Relaxed structures: AgBiO2

The crystal structure of AgBiO2 was changed from C2/m to R-3m or P21/m. The composition was held, and the atoms and the lattice relaxed within each structure's symmetry.

AgBiO2 (C2/m), relaxed in mBEEF (VASP):
{"group": "C2/m", "cell": {"a": 12.659, "b": 3.561, "c": 6.852, "beta": 98.23}, "sites": [["Ag", "2a", 0, 0, 0], ["Ag", "2d", 0, 0.5, 0.5], ["Bi", "4i", 0.2481, 0.5, 0.2665], ["O", "4i", 0.1563, 0, 0.1341], ["O", "4i", 0.1635, 0.5, 0.5135]]}

AgBiO2 (R-3m), unstable to distortion according to a learned potential, relaxed in mBEEF (VASP):
{"group": "R-3m", "cell": {"a": 3.666, "c": 19.124}, "sites": [["Ag", "3b", 0, 0, 0.5], ["Bi", "3a", 0, 0, 0], ["O", "6c", 0, 0, 0.3922]]}

AgBiO2 (P21/m), relaxed in r2SCAN (our DFT code):
{"group": "P2_1/m", "cell": {"a": 6.608, "b": 3.537, "c": 6.792, "beta": 115.57}, "sites": [["Ag", "2e", 0.4747, 0.75, 0.8221], ["Bi", "2e", 0.0571, 0.75, 0.2573], ["O", "2e", 0.1285, 0.75, 0.6986], ["O", "2e", 0.1821, 0.25, 0.079]]}

AgBiO2 (P21/m), relaxed in PBEsol (our DFT code):
{"group": "P2_1/m", "cell": {"a": 6.538, "b": 3.551, "c": 6.667, "beta": 115.27}, "sites": [["Ag", "2e", 0.4742, 0.75, 0.8211], ["Bi", "2e", 0.0612, 0.75, 0.262], ["O", "2e", 0.1288, 0.75, 0.6926], ["O", "2e", 0.1842, 0.25, 0.083]]}

AgBiO2 (P21/m), relaxed in mBEEF (VASP):
{"group": "P2_1/m", "cell": {"a": 6.7, "b": 3.561, "c": 6.891, "beta": 114.14}, "sites": [["Ag", "2e", 0.4823, 0.75, 0.8199], ["Bi", "2e", 0.0348, 0.75, 0.2451], ["O", "2e", 0.1451, 0.75, 0.7061], ["O", "2e", 0.1816, 0.25, 0.0847]]}
